Relaxed structures: Ba2MnHgS4

Shear strain was applied to Ba2MnHgS4 between [100] and [001]. The strain is the decrease of the right angle between them, in hundredths of a radian. Indices refer to the conventional cell of the ordered crystal (P4/mmm). Only the atoms relaxed in the strained cells.

Ba2MnHgS4 (P4/mmm), +1.5% shear strain between [100] and [001], spin-polarized, relaxed in PBE:
{"group": "P2/m", "cell": {"a": 4.725, "b": 4.725, "c": 10.791, "beta": 90.86}, "sites": [["Ba", "2n", 0.4933, 0.5, 0.303], ["Hg", "1a", 0, 0, 0], ["Mn", "1c", 0, 0, 0.5], ["S", "1f", 0, 0.5, 0.5], ["S", "1g", 0.5, 0, 0.5], ["S", "2m", 0.0091, 0, 0.7775]]}

Ba2MnHgS4 (P4/mmm), +3% shear strain between [100] and [001], spin-polarized, relaxed in PBE:
{"group": "P2/m", "cell": {"a": 4.726, "b": 4.725, "c": 10.792, "beta": 91.72}, "sites": [["Ba", "2n", 0.4866, 0.5, 0.303], ["Hg", "1a", 0, 0, 0], ["Mn", "1c", 0, 0, 0.5], ["S", "1f", 0, 0.5, 0.5], ["S", "1g", 0.5, 0, 0.5], ["S", "2m", 0.0179, 0, 0.7777]]}

Ba2MnHgS4 (P4/mmm), +4.5% shear strain between [100] and [001], spin-polarized, relaxed in PBE:
{"group": "P2/m", "cell": {"a": 4.726, "b": 4.725, "c": 10.793, "beta": 92.58}, "sites": [["Ba", "2n", 0.4799, 0.5, 0.3028], ["Hg", "1a", 0, 0, 0], ["Mn", "1c", 0, 0, 0.5], ["S", "1f", 0, 0.5, 0.5], ["S", "1g", 0.5, 0, 0.5], ["S", "2m", 0.0267, 0, 0.7782]]}
